Cubic HfZr3Mn4Rh4Ge4 from first principles

HfZr3Mn4Rh4Ge4 was modelled from TiMnRhGe (F-43m) by replacing Ti by Zr, then replacing 25% of the Zr by Hf in an ordered pattern.

Method
The geometry is from HSE06 (420 eV cutoff) under symmetry constraints. Values from r2SCAN and the machine-learned potential SevenNet-l3i5 follow a separate relaxation.

Computing times, on virtual CPUs of a shared AMD EPYC server
Method | k-points | One run
HSE06 | 4×4×4 | 78 s on 4 CPUs
r2SCAN | 4×4×4 | 66 s on 1 CPU
r2SCAN+rVV10 | 4×4×4 | 2.6 min on 4 CPUs
LC-ωPBE | 3×3×3 | 3.9 min on 2 CPUs
SevenNet-l3i5 | n/a | under 1 s on 1 CPU
One run is the wall time to compute the 16-atom cell from scratch, at fixed geometry with those k-points, plus any analysis of its bands, orbitals and charges, which differs between methods.

The properties listed below are for a state with no moment on Mn. The formation energy's elemental references include antiferromagnetic fcc Mn.

Properties
Property | HSE06 | r2SCAN | SevenNet-l3i5
Band gap (eV) | 0.94 | 0.32 | n/a
Formation energy (eV/atom) | −0.333 | −0.424 | −0.502
Volume per atom (Å³) | 14.54 | 14.58 | 14.94
Harmonic-mean electron mass (m_e) | n/a | 1.881 | n/a

In HSE06 the gap is direct in this ordered cell. LC-ωPBE typically makes a semiconductor's gap 4.5 eV too wide. The hybrid LC-ωPBE in a DFT program disagrees on the band gap, giving 4.90 eV.

Stability
At 0 K, PBEsol in a DFT program finds no imaginary vibration at the zone centre, though SevenNet-l3i5 finds a vibration that is very soft or unstable.

Structure
The crystal is cubic (P-43m). Its primitive cell in POSCAR format:
HfZr3Mn4Rh4Ge4
1.0
6.1496 0 0
0 -4.3484 -4.3484
0 4.3484 -4.3484
Hf Zr Mn Ge Rh
1 3 4 4 4
Direct
0 0 0
0 0.5 0.5
0.5 0 0.5
0.5 0.5 0
0.7506 0.7506 0.7506
0.7506 0.2494 0.2494
0.2494 0.7506 0.2494
0.2494 0.2494 0.7506
0.5 0.5 0.5
0.5 0 0
0 0.5 0
0 0 0.5
0.2495 0.2495 0.2495
0.2495 0.7505 0.7505
0.7505 0.2495 0.7505
0.7505 0.7505 0.2495